Relaxed structures: CdIn2O4

One point defect at a time was put into CdIn2O4: O vacancy; Cd vacancy; H interstitial. The perfect cell has 28 atoms. Its lattice was held, and the atoms relaxed.

CdIn2O4 (started in Fd-3m), relaxed in PBE+D3(BJ) (CP2K):
{"group": "I4_1/amd", "origin": 2, "cell": {"a": 6.585, "c": 9.312}, "sites": [["Cd", "4a", 0, 0.25, 0.875], ["In", "8d", 0, 0, 0.5], ["O", "16h", 0, 0.0255, 0.263]]}

A neutral O vacancy in CdIn2O4 (Fd-3m), 28-atom cell, relaxed in PBE+D3(BJ) (CP2K):
27
Lattice="4.6559 -4.6559 0 4.6559 4.6559 0 0 0 9.3119" pbc="T T T"
Cd 4.66 -0.004 0.002
O 1.051 -1.051 1.042
O 3.621 -3.621 1.056
In 1.178 1.161 1.145
In 3.495 3.478 1.145
O 5.942 -1.286 1.31
O 3.385 1.271 1.302
Cd 2.337 -2.337 2.336
O 1.299 1.265 3.377
O 3.391 3.357 3.377
In 5.848 -1.192 3.504
In 3.508 1.148 3.5
O 3.651 -1.07 3.65
O 5.726 1.005 3.65
Cd 0.004 -0.004 4.669
O 3.609 1.047 5.718
In 3.495 -1.157 5.849
In 5.812 1.161 5.849
O 3.373 -3.373 5.945
O 1.301 -1.301 5.933
Cd 6.791 -2.135 6.797
O 3.371 -1.288 8.04
O 5.944 1.285 8.04
In 1.149 -1.149 8.14
O 5.712 -3.585 8.24
In 3.499 -3.499 8.162
O 8.241 -1.056 8.24

A neutral Cd vacancy in CdIn2O4 (Fd-3m), 28-atom cell, spin-polarized, relaxed in PBE+D3(BJ) (CP2K):
{"group": "P-4m2", "cell": {"a": 6.585, "c": 9.312}, "sites": [["Cd", "1a", 0, 0, 0], ["Cd", "2g", 0, 0.5, 0.7473], ["In", "4j", 0, 0.2441, 0.3737], ["In", "4k", 0.2488, 0.5, 0.1234], ["O", "4j", 0, 0.2233, 0.6125], ["O", "4j", 0, 0.2747, 0.1355], ["O", "4k", 0.2072, 0.5, 0.3602], ["O", "4k", 0.2764, 0.5, 0.8865]]}

A neutral H interstitial in CdIn2O4 (Fd-3m), 28-atom cell, relaxed in PBE (VASP):
29
Lattice="4.6659 -4.6659 0 4.6659 4.6659 0 0 0 9.3318" pbc="T T T"
O 8.27 0.999 1.007
O 5.706 3.573 0.979
In 1.14 1.118 1.102
In 3.502 3.458 1.118
O 5.956 -1.339 1.226
O 3.361 1.241 1.15
Cd 6.973 2.285 2.273
In 3.519 1.05 3.293
O 1.326 1.243 3.295
O 3.401 3.284 3.34
In 5.86 -1.228 3.432
O 3.622 -1.096 3.59
O 5.698 0.971 3.565
Cd 0.062 -0.032 4.561
H 3.715 2.359 5.301
O 3.614 1.427 5.616
In 3.5 -1.353 5.747
O 5.639 -1.056 5.658
In 5.885 1.101 5.759
O 8.067 1.158 5.901
O 5.991 3.329 5.875
Cd 6.799 -2.249 7.148
O 3.373 -1.338 7.937
O 5.942 1.233 7.955
In 8.131 1.107 8.139
In 5.821 3.438 8.098
O 0.991 0.963 8.248
O 3.618 3.583 8.251
Cd 4.665 -0.068 9.244

A neutral H interstitial in CdIn2O4 (Fd-3m), 28-atom cell, relaxed in PBE+D3(BJ) (CP2K):
29
Lattice="4.6559 -4.6559 0 4.6559 4.6559 0 0 0 9.3119" pbc="T T T"
O 8.244 1 1.01
O 5.694 3.561 0.978
In 1.134 1.115 1.101
O 3.353 1.235 1.141
In 3.493 3.45 1.116
O 5.938 -1.334 1.221
Cd 6.957 2.283 2.27
In 3.516 1.042 3.284
O 1.325 1.235 3.293
O 3.403 3.276 3.338
In 5.855 -1.229 3.428
O 3.618 -1.104 3.577
O 5.695 0.97 3.555
Cd 0.059 -0.026 4.552
H 3.71 2.36 5.29
O 3.605 1.425 5.605
In 3.493 -1.333 5.737
O 5.637 -1.059 5.65
In 5.876 1.099 5.745
O 8.058 1.162 5.889
O 5.973 3.329 5.857
Cd 6.789 -2.259 7.128
O 3.364 -1.328 7.925
O 5.92 1.227 7.941
In 8.108 1.107 8.123
In 5.802 3.43 8.078
O 0.985 0.964 8.228
O 3.601 3.572 8.228
Cd 4.654 -0.069 9.226
